Relaxed structures: CdSnSb2

Biaxial strain was applied to CdSnSb2 in the (100) plane. Positive strain is tensile. The atoms and the rest of the lattice relaxed, so that the only stress is the imposed one.

CdSnSb2 (I-42d), relaxed in SG4 (VASP):
{"group": "I-42d", "cell": {"a": 6.512, "c": 12.883}, "sites": [["Cd", "4a", 0, 0, 0], ["Sb", "8d", 0.2463, 0.75, 0.125], ["Sn", "4b", 0, 0, 0.5]]}

CdSnSb2 (I-42d), relaxed in r2SCAN+rVV10 (our DFT code):
{"group": "I-42d", "cell": {"a": 6.531, "c": 12.902}, "sites": [["Cd", "4a", 0, 0, 0], ["Sb", "8d", 0.2481, 0.75, 0.125], ["Sn", "4b", 0, 0, 0.5]]}

CdSnSb2 (I-42d), -2.4% biaxial strain in the (100) plane, relaxed in r2SCAN (our DFT code):
{"group": "I2_12_12_1", "cell": {"a": 6.411, "b": 6.742, "c": 12.662}, "sites": [["Cd", "4c", 0, 0.25, 0.6233], ["Sb", "4a", 0.2454, 0.5, 0.75], ["Sb", "4b", 0.25, 0.002, 0], ["Sn", "4c", 0, 0.25, 0.1262]]}

CdSnSb2 (I-42d), -2.4% biaxial strain in the (100) plane, relaxed in PBEsol (our DFT code):
{"group": "I2_12_12_1", "cell": {"a": 6.363, "b": 6.697, "c": 12.584}, "sites": [["Cd", "4c", 0, 0.25, 0.6232], ["Sb", "4a", 0.2424, 0.5, 0.75], ["Sb", "4b", 0.25, 0.0004, 0.5], ["Sn", "4c", 0, 0.25, 0.1263]]}

CdSnSb2 (I-42d), -2.4% biaxial strain in the (100) plane, relaxed in r2SCAN+rVV10 (our DFT code):
{"group": "I2_12_12_1", "cell": {"a": 6.374, "b": 6.711, "c": 12.592}, "sites": [["Cd", "4c", 0, 0.25, 0.6231], ["Sb", "4a", 0.2446, 0.5, 0.75], ["Sb", "4b", 0.25, 0.0016, 0], ["Sn", "4c", 0, 0.25, 0.1263]]}

CdSnSb2 (I-42d), -2.4% biaxial strain in the (100) plane, relaxed in HSE06 (our DFT code):
{"group": "I2_12_12_1", "cell": {"a": 6.387, "b": 6.712, "c": 12.67}, "sites": [["Cd", "4c", 0, 0.25, 0.6233], ["Sb", "4a", 0.2471, 0.5, 0.75], ["Sb", "4b", 0.25, 0.0035, 0], ["Sn", "4c", 0, 0.25, 0.1262]]}

CdSnSb2 (I-42d), -1.2% biaxial strain in the (100) plane, relaxed in r2SCAN (our DFT code):
{"group": "I2_12_12_1", "cell": {"a": 6.489, "b": 6.655, "c": 12.818}, "sites": [["Cd", "4c", 0, 0.25, 0.6242], ["Sb", "4a", 0.2471, 0.5, 0.75], ["Sb", "4b", 0.25, 0.0003, 0], ["Sn", "4c", 0, 0.25, 0.1256]]}

CdSnSb2 (I-42d), -1.2% biaxial strain in the (100) plane, relaxed in PBEsol (our DFT code):
{"group": "I2_12_12_1", "cell": {"a": 6.441, "b": 6.607, "c": 12.739}, "sites": [["Cd", "4c", 0, 0.25, 0.6242], ["Sb", "4a", 0.2443, 0.5, 0.75], ["Sb", "4b", 0.25, 0.0023, 0.5], ["Sn", "4c", 0, 0.25, 0.1256]]}

CdSnSb2 (I-42d), -1.2% biaxial strain in the (100) plane, relaxed in r2SCAN+rVV10 (our DFT code):
{"group": "I2_12_12_1", "cell": {"a": 6.452, "b": 6.621, "c": 12.747}, "sites": [["Cd", "4c", 0, 0.25, 0.6241], ["Sb", "4a", 0.2464, 0.5, 0.75], ["Sb", "4b", 0.25, 0.0001, 0.5], ["Sn", "4c", 0, 0.25, 0.1256]]}

CdSnSb2 (I-42d), -1.2% biaxial strain in the (100) plane, relaxed in HSE06 (our DFT code):
{"group": "I2_12_12_1", "cell": {"a": 6.465, "b": 6.628, "c": 12.826}, "sites": [["Cd", "4c", 0, 0.25, 0.6242], ["Sb", "4a", 0.2488, 0.5, 0.75], ["Sb", "4b", 0.25, 0.0019, 0], ["Sn", "4c", 0, 0.25, 0.1255]]}

CdSnSb2 (I-42d), +1.2% biaxial strain in the (100) plane, relaxed in r2SCAN (our DFT code):
{"group": "I2_12_12_1", "cell": {"a": 6.477, "b": 6.647, "c": 13.129}, "sites": [["Cd", "4c", 0, 0.25, 0.6242], ["Sb", "4a", 0.2469, 0, 0.75], ["Sb", "4b", 0.25, 0.4997, 0], ["Sn", "4c", 0, 0.25, 0.1256]]}

CdSnSb2 (I-42d), +1.2% biaxial strain in the (100) plane, relaxed in PBEsol (our DFT code):
{"group": "I2_12_12_1", "cell": {"a": 6.423, "b": 6.597, "c": 13.048}, "sites": [["Cd", "4c", 0, 0.25, 0.6241], ["Sb", "4a", 0.2439, 0, 0.75], ["Sb", "4b", 0.25, 0.4977, 0.5], ["Sn", "4c", 0, 0.25, 0.1256]]}

CdSnSb2 (I-42d), +1.2% biaxial strain in the (100) plane, relaxed in r2SCAN+rVV10 (our DFT code):
{"group": "I2_12_12_1", "cell": {"a": 6.438, "b": 6.609, "c": 13.057}, "sites": [["Cd", "4c", 0, 0.25, 0.6242], ["Sb", "4a", 0.2462, 0, 0.75], ["Sb", "4b", 0.25, 0.4997, 0.5], ["Sn", "4c", 0, 0.25, 0.1256]]}

CdSnSb2 (I-42d), +1.2% biaxial strain in the (100) plane, relaxed in HSE06 (our DFT code):
{"group": "I2_12_12_1", "cell": {"a": 6.477, "b": 6.622, "c": 13.137}, "sites": [["Cd", "4c", 0, 0.25, 0.6245], ["Sb", "4a", 0.2494, 0, 0.75], ["Sb", "4b", 0.25, 0.4985, 0], ["Sn", "4c", 0, 0.25, 0.1253]]}

CdSnSb2 (I-42d), +2.4% biaxial strain in the (100) plane, relaxed in r2SCAN (our DFT code):
{"group": "I2_12_12_1", "cell": {"a": 6.387, "b": 6.726, "c": 13.285}, "sites": [["Cd", "4c", 0, 0.25, 0.6236], ["Sb", "4a", 0.2453, 0, 0.75], ["Sb", "4b", 0.25, 0.4984, 0], ["Sn", "4c", 0, 0.25, 0.1259]]}

CdSnSb2 (I-42d), +2.4% biaxial strain in the (100) plane, relaxed in PBEsol (our DFT code):
{"group": "I2_12_12_1", "cell": {"a": 6.328, "b": 6.675, "c": 13.203}, "sites": [["Cd", "4c", 0, 0.25, 0.6235], ["Sb", "4a", 0.2421, 0, 0.75], ["Sb", "4b", 0.25, 0.499, 0.5], ["Sn", "4c", 0, 0.25, 0.126]]}

CdSnSb2 (I-42d), +2.4% biaxial strain in the (100) plane, relaxed in SG4 (VASP):
{"group": "I2_12_12_1", "cell": {"a": 6.317, "b": 6.668, "c": 13.192}, "sites": [["Cd", "4c", 0, 0.25, 0.6233], ["Sb", "4a", 0.2421, 0, 0.75], ["Sb", "4b", 0.25, 0.4998, 0.5], ["Sn", "4c", 0, 0.25, 0.1262]]}

CdSnSb2 (I-42d), +2.4% biaxial strain in the (100) plane, relaxed in r2SCAN+rVV10 (our DFT code):
{"group": "I2_12_12_1", "cell": {"a": 6.343, "b": 6.687, "c": 13.212}, "sites": [["Cd", "4c", 0, 0.25, 0.6235], ["Sb", "4a", 0.2444, 0, 0.75], ["Sb", "4b", 0.25, 0.4989, 0], ["Sn", "4c", 0, 0.25, 0.126]]}

CdSnSb2 (I-42d), +2.4% biaxial strain in the (100) plane, relaxed in HSE06 (our DFT code):
{"group": "I2_12_12_1", "cell": {"a": 6.398, "b": 6.701, "c": 13.293}, "sites": [["Cd", "4c", 0, 0.25, 0.6238], ["Sb", "4a", 0.2473, 0, 0.75], ["Sb", "4b", 0.25, 0.4972, 0], ["Sn", "4c", 0, 0.25, 0.1258]]}

CdSnSb2 (I-42d), +2.4% biaxial strain in the (100) plane, relaxed in LDA (CP2K):
{"group": "I2_12_12_1", "cell": {"a": 6.274, "b": 6.606, "c": 13.063}, "sites": [["Cd", "4c", 0, 0.25, 0.6236], ["Sb", "4a", 0.2439, 0, 0.75], ["Sb", "4b", 0.25, 0.4997, 0], ["Sn", "4c", 0, 0.25, 0.1259]]}

CdSnSb2 (I-42d), +2.4% biaxial strain in the (100) plane, other dimensions held, relaxed in r2SCAN (our DFT code):
{"group": "I2_12_12_1", "cell": {"a": 6.568, "b": 6.726, "c": 13.285}, "sites": [["Cd", "4c", 0, 0.25, 0.6244], ["Sb", "4a", 0.2482, 0, 0.75], ["Sb", "4b", 0.25, 0.499, 0], ["Sn", "4c", 0, 0.25, 0.1254]]}

CdSnSb2 (I-42d), +2.4% biaxial strain in the (100) plane, other dimensions held, relaxed in PBEsol (our DFT code):
{"group": "I2_12_12_1", "cell": {"a": 6.519, "b": 6.675, "c": 13.203}, "sites": [["Cd", "4c", 0, 0.25, 0.6244], ["Sb", "4a", 0.2453, 0, 0.75], ["Sb", "4b", 0.25, 0.4982, 0.5], ["Sn", "4c", 0, 0.25, 0.1254]]}

CdSnSb2 (I-42d), +2.4% biaxial strain in the (100) plane, other dimensions held, relaxed in r2SCAN+rVV10 (our DFT code):
{"group": "I2_12_12_1", "cell": {"a": 6.53, "b": 6.687, "c": 13.212}, "sites": [["Cd", "4c", 0, 0.25, 0.6244], ["Sb", "4a", 0.2475, 0, 0.75], ["Sb", "4b", 0.25, 0.4996, 0], ["Sn", "4c", 0, 0.25, 0.1254]]}

CdSnSb2 (I-42d), +2.4% biaxial strain in the (100) plane, other dimensions held, relaxed in HSE06 (our DFT code):
{"group": "I2_12_12_1", "cell": {"a": 6.544, "b": 6.701, "c": 13.293}, "sites": [["Cd", "4c", 0, 0.25, 0.6244], ["Sb", "4a", 0.2497, 0, 0.75], ["Sb", "4b", 0.25, 0.4976, 0], ["Sn", "4c", 0, 0.25, 0.1254]]}
